Relaxed structures: LiRuGa2

In LiRuGa2, every Ga atom was replaced by Y, In or Pb. Each began in the structure of LiRuGa2, and the atoms and the lattice relaxed within its symmetry.

LiRuGa2 (Fm-3m), relaxed in PBEsol+SOC (VASP):
{"group": "Fm-3m", "cell": {"a": 5.987}, "sites": [["Ga", "8c", 0.25, 0.25, 0.25], ["Li", "4b", 0, 0, 0.5], ["Ru", "4a", 0, 0, 0]]}

LiRuGa2 (Fm-3m), relaxed in MS2 (VASP):
{"group": "Fm-3m", "cell": {"a": 5.969}, "sites": [["Ga", "8c", 0.25, 0.25, 0.25], ["Li", "4b", 0, 0, 0.5], ["Ru", "4a", 0, 0, 0]]}

LiRuY2 (Fm-3m), relaxed in PBEsol (GPAW):
{"group": "Fm-3m", "cell": {"a": 6.868}, "sites": [["Li", "4b", 0, 0, 0.5], ["Ru", "4a", 0, 0, 0], ["Y", "8c", 0.25, 0.25, 0.25]]}

LiRuY2 (Fm-3m), relaxed in PBEsol+SOC (VASP):
{"group": "Fm-3m", "cell": {"a": 6.865}, "sites": [["Li", "4b", 0, 0, 0.5], ["Ru", "4a", 0, 0, 0], ["Y", "8c", 0.25, 0.25, 0.25]]}

LiRuY2 (Fm-3m), relaxed in MS2 (VASP):
{"group": "Fm-3m", "cell": {"a": 6.929}, "sites": [["Li", "4b", 0, 0, 0.5], ["Ru", "4a", 0, 0, 0], ["Y", "8c", 0.25, 0.25, 0.25]]}

LiRuIn2 (Fm-3m), relaxed in PBEsol (GPAW):
{"group": "Fm-3m", "cell": {"a": 6.42}, "sites": [["In", "8c", 0.25, 0.25, 0.25], ["Li", "4b", 0, 0, 0.5], ["Ru", "4a", 0, 0, 0]]}

LiRuIn2 (Fm-3m), relaxed in PBEsol+SOC (VASP):
{"group": "Fm-3m", "cell": {"a": 6.429}, "sites": [["In", "8c", 0.25, 0.25, 0.25], ["Li", "4b", 0, 0, 0.5], ["Ru", "4a", 0, 0, 0]]}

LiRuIn2 (Fm-3m), relaxed in MS2 (VASP):
{"group": "Fm-3m", "cell": {"a": 6.428}, "sites": [["In", "8c", 0.25, 0.25, 0.25], ["Li", "4b", 0, 0, 0.5], ["Ru", "4a", 0, 0, 0]]}

LiRuPb2 (Fm-3m), relaxed in PBEsol+SOC (VASP):
{"group": "Fm-3m", "cell": {"a": 6.688}, "sites": [["Li", "4b", 0, 0, 0.5], ["Pb", "8c", 0.25, 0.25, 0.25], ["Ru", "4a", 0, 0, 0]]}

LiRuPb2 (Fm-3m), relaxed in MS2 (VASP):
{"group": "Fm-3m", "cell": {"a": 6.698}, "sites": [["Li", "4b", 0, 0, 0.5], ["Pb", "8c", 0.25, 0.25, 0.25], ["Ru", "4a", 0, 0, 0]]}
